Monoclinic C12F8N4O2 from first principles

This crystal was derived from C12H8N4O2 (C2/m) by replacing H by F.

How was it computed?
r2SCAN+D3(BJ): meta-GGA DFT (our DFT code), gave the structure
HSE06+D3(BJ): hybrid DFT (our DFT code), relaxed for itself

Computing times, on virtual CPUs of a shared AMD EPYC server
Method | k-points | One run
r2SCAN+D3(BJ) (our DFT code) | 4×4×2 | 39 s on 1 CPU
r2SCAN+D3(BJ) (GPAW) | 4×4×2 | not given
r2SCAN+rVV10 (VASP) | 4×4×2 | not given
MGGAC (VASP) | 4×4×2 | not given
HISS (our DFT code) | 3×3×1 | 68 s on 1 CPU
HSE06+D3(BJ) (our DFT code) | 3×3×2 | 79 s on 2 CPUs
One run is the wall time to compute the 26-atom cell from scratch, at fixed geometry with those k-points, plus any analysis of its bands, orbitals and charges, which differs between methods. Semilocal runs correct the energies, forces and stresses of HSE06+D3(BJ) (our DFT code) for a coarse k-mesh, and a single run's time leaves them out.

An atom moved by 0.9 Å as the cell relaxed, so its bonds may not be those that it was built with. The cell's proportions changed by 42% as it relaxed. A machine-learned potential finds that this structure, once disturbed, distorts and gains at least 21 meV per atom. The formation energy's elemental references include diamond-cubic C. HSE06+D3(BJ) (our DFT code): In tests on layered crystals, this functional made a layer's own lattice about 1% too small, and put the layers about 3% too close. The HSE06+D3(BJ) k-mesh is coarse, which can put its gap about 0.05 eV off.

Where are the atoms?
The crystal is monoclinic (C2/m). Its primitive cell in extended XYZ format, in Å:
26
Lattice="5.0705 -2.8805 0.386 5.0705 2.8805 0.386 -1.0167 0 10.2173" pbc="T T T"
F 7.076 0 6.468
F 2.048 0 4.521
F 0.02 0 2.526
F 9.104 0 8.463
F 7.638 0 10.874
F 1.486 0 0.115
F 5.872 0 1.387
F 3.252 0 9.603
C 4.311 0 4.094
C 4.813 0 6.895
C 5.721 0 4.538
C 3.403 0 6.451
C 5.898 0 5.88
C 3.226 0 5.109
C 8.857 0 3.109
C 0.267 0 7.88
C 8.179 0 1.89
C 0.945 0 9.099
C 6.855 0 2.237
C 2.269 0 8.752
N 6.776 0 3.616
N 2.348 0 7.373
N 8.057 0 4.138
N 1.067 0 6.851
O 3.975 0 2.928
O 5.149 0 8.062

What does the calculation predict?
Band gap (eV): r2SCAN+D3(BJ) gives 1.35, HSE06+D3(BJ) gives 2.30
Formation energy (eV/atom): r2SCAN+D3(BJ) gives −0.528, HSE06+D3(BJ) gives −0.484
Volume per atom (Å³): r2SCAN+D3(BJ) gives 11.57, HSE06+D3(BJ) gives 12.30
Harmonic-mean electron mass (m_e): HSE06+D3(BJ) gives 5.486

In r2SCAN+D3(BJ) the gap is nearly direct; the conduction edge is mainly C p and O p. The machine-learned potential SevenNet-l3i5+D3(BJ) has no result, as it relaxes the crystal to another structure.

What is known of its stability?
At 0 K, rVV10 in our DFT code finds it unstable, with imaginary vibration at the zone centre (down to 59i cm⁻¹).